Monoclinic TaNbAsN from first principles

TaNbAsN was derived from TaNbAsP (Pc; itself made from NbP by substitution) by replacing P by N.

PBE: plane-wave DFT (VASP), gave the structure
PET-OMat-S: machine-learned potential, relaxed for itself

Computing times, on virtual CPUs of a shared server
Method | k-points | One run
PBE (VASP) | 8×7×6 | 3.7 min on 2 CPUs
PET-OMat-S | n/a | under 1 s on 1 CPU
One run is the wall time to compute the 8-atom cell from scratch, at fixed geometry with those k-points, plus any analysis of its bands, orbitals and charges, which differs between methods.

The density of states is a broadened average over interpolated bands, and can be 20% or more from the value at the Fermi level itself.

The crystal is monoclinic (Pc). Its primitive cell in extended XYZ format, in Å:
8
Lattice="4.8561 0 -0.2974 0 5.0229 0 -2.7807 0 5.6051" pbc="T T T"
N 0.642 2.667 3.924
N 2.032 2.356 1.122
As -0.007 4.59 0.844
As -1.397 0.433 3.647
Nb -1.191 2.943 2.635
Nb -2.582 2.08 5.438
Ta -0.265 3.737 5.312
Ta 1.125 1.285 2.51

Property | Method and value
Formation energy (eV/atom) | PBE gives −0.564, PET-OMat-S gives −0.527
Volume per atom (Å³) | PBE gives 16.57, PET-OMat-S gives 16.53
Bulk modulus (GPa) | PET-OMat-S gives 130
Density of states at E_F (states/eV per atom) | PBE gives 0.23

It has no band gap in PBE, and the states at the Fermi level are mainly Nb d and Ta d.

At 0 K, PET-OMat-S finds no imaginary vibration in a supercell of 64 atoms.